Relaxed structures: V4GaGe

Films of V4GaGe were cut with (110) or (101) faces. Each has the bulk's composition, and bare surfaces. Indices refer to the conventional cell of the ordered crystal (P4/mmm). The in-plane lattice was held at the bulk's, and all atoms relaxed.

The (110) surface of V4GaGe (P4/mmm), 8.9 Å film, spin-polarized, relaxed in r2SCAN:
24
Lattice="8.196 0 0 0 4.4587 0 0 0 19.6476" pbc="T T F"
Ge 4.098 0 6.17
Ga 0 2.229 6.223
V 1.381 0 6.552
V 6.815 0 6.552
V 2.725 2.229 6.552
V 5.471 2.229 6.552
V 2.704 0 8.673
V 5.492 0 8.673
V 1.477 2.229 8.657
V 6.719 2.229 8.657
Ga 0 0 8.808
Ge 4.098 2.229 8.758
Ga 0 2.229 10.84
Ge 4.098 0 10.889
V 1.477 0 10.991
V 6.719 0 10.991
V 2.704 2.229 10.975
V 5.492 2.229 10.975
V 2.725 0 13.096
V 5.471 0 13.096
V 1.381 2.229 13.095
V 6.815 2.229 13.095
Ga 0 0 13.424
Ge 4.098 2.229 13.478

The (110) surface of V4GaGe (P4/mmm), 8.9 Å film, spin-polarized, relaxed in PBEsol:
24
Lattice="8.1567 0 0 0 4.4308 0 0 0 19.6476" pbc="T T F"
Ge 4.078 0 6.217
Ga 0 2.215 6.285
V 1.43 0 6.596
V 6.727 0 6.596
V 2.701 2.215 6.609
V 5.455 2.215 6.609
V 2.692 0 8.685
V 5.465 0 8.685
V 1.463 2.215 8.675
V 6.694 2.215 8.675
Ga 0 0 8.782
Ge 4.078 2.215 8.757
Ge 4.078 0 10.891
Ga 0 2.215 10.866
V 1.463 0 10.973
V 6.694 0 10.973
V 2.692 2.215 10.962
V 5.465 2.215 10.962
V 2.701 0 13.039
V 5.455 0 13.039
V 1.43 2.215 13.052
V 6.727 2.215 13.052
Ga 0 0 13.363
Ge 4.078 2.215 13.43

The (101) surface of V4GaGe (P4/mmm), 11.7 Å film, spin-polarized, relaxed in r2SCAN (doubtful):
24
Lattice="8.7815 0 0 0 3.1527 0 0 0 23.6994" pbc="T T F"
V 5.131 0 6.491
V 0.794 1.576 6.489
Ge 3.257 1.576 7.31
Ga 7.657 0 7.437
V 1.402 0 8.382
V 5.752 1.576 8.355
V 3.96 0 9.379
V 8.427 1.576 9.469
Ga 6.503 0 10.387
Ge 2.131 1.576 10.355
V 4.575 1.576 11.315
V 0.257 0 11.365
V 2.874 0 12.334
V 7.337 1.576 12.384
Ga 5.41 0 13.313
Ge 1 1.576 13.345
V 3.486 1.576 14.231
V 7.953 0 14.321
V 1.729 0 15.317
V 6.161 1.576 15.345
Ga 4.256 0 16.263
Ge 8.656 1.576 16.389
V 6.782 0 17.208
V 2.337 1.576 17.211

The (101) surface of V4GaGe (P4/mmm), 11.7 Å film, spin-polarized, relaxed in PBEsol:
24
Lattice="8.7377 0 0 0 3.133 0 0 0 23.6994" pbc="T T F"
V 5.11 0 6.664
V 0.754 1.567 6.683
Ge 3.206 1.567 7.361
Ga 7.583 0 7.464
V 1.357 0 8.41
V 5.67 1.567 8.379
V 3.952 0 9.407
V 8.399 1.567 9.482
Ga 6.479 0 10.402
Ge 2.116 1.567 10.393
V 0.246 0 11.343
V 4.555 1.567 11.302
V 2.869 0 12.356
V 7.298 1.567 12.398
Ga 5.374 0 13.298
Ge 0.999 1.567 13.307
V 3.454 1.567 14.217
V 7.901 0 14.293
V 1.759 0 15.289
V 6.183 1.567 15.321
Ga 4.27 0 16.235
Ge 8.647 1.567 16.339
V 6.743 0 17.036
V 2.361 1.567 17.017
